Relaxed structures: Si

In pure Si, one Si atom in 32 was replaced by Mn, Ga or As. All runs used one cell of 32 atoms, in which the atoms and the lattice relaxed.

Mn substituting for Si in Si (I41/amd), 1 in 32, spin-polarized, relaxed in PBE (VASP):
{"group": "I-4m2", "cell": {"a": 9.602, "c": 10.616}, "sites": [["Mn", "2d", 0, 0.5, 0.75], ["Si", "2a", 0, 0, 0], ["Si", "2b", 0, 0, 0.5], ["Si", "2c", 0, 0.5, 0.25], ["Si", "4e", 0, 0, 0.2517], ["Si", "4f", 0, 0.5, 0.5095], ["Si", "8i", 0, 0.2491, 0.1893], ["Si", "8i", 0, 0.2515, 0.4367], ["Si", "8i", 0, 0.2527, 0.6849], ["Si", "8i", 0, 0.2536, 0.9271], ["Si", "16j", 0.2474, 0.2526, 0.3738]]}

Ga substituting for Si in Si (I41/amd), 1 in 32, relaxed in PBE (VASP):
{"group": "I-4m2", "cell": {"a": 9.611, "c": 10.733}, "sites": [["Ga", "2d", 0, 0.5, 0.75], ["Si", "2a", 0, 0, 0], ["Si", "2b", 0, 0, 0.5], ["Si", "2c", 0, 0.5, 0.25], ["Si", "4e", 0, 0, 0.2455], ["Si", "4f", 0, 0.5, 0.0071], ["Si", "8i", 0, 0.2413, 0.6834], ["Si", "8i", 0, 0.2493, 0.4366], ["Si", "8i", 0, 0.2501, 0.1861], ["Si", "8i", 0, 0.2526, 0.9383], ["Si", "16j", 0.2492, 0.2498, 0.8762]]}

As substituting for Si in Si (I41/amd), 1 in 32, relaxed in PBE (VASP):
{"group": "I-4m2", "cell": {"a": 9.613, "c": 10.741}, "sites": [["As", "2d", 0, 0.5, 0.75], ["Si", "2a", 0, 0, 0], ["Si", "2b", 0, 0, 0.5], ["Si", "2c", 0, 0.5, 0.25], ["Si", "4e", 0, 0, 0.2463], ["Si", "4f", 0, 0.5, 0.0073], ["Si", "8i", 0, 0.2425, 0.6823], ["Si", "8i", 0, 0.2496, 0.4387], ["Si", "8i", 0, 0.2503, 0.1857], ["Si", "8i", 0, 0.2505, 0.9429], ["Si", "16j", 0.2483, 0.2504, 0.8772]]}
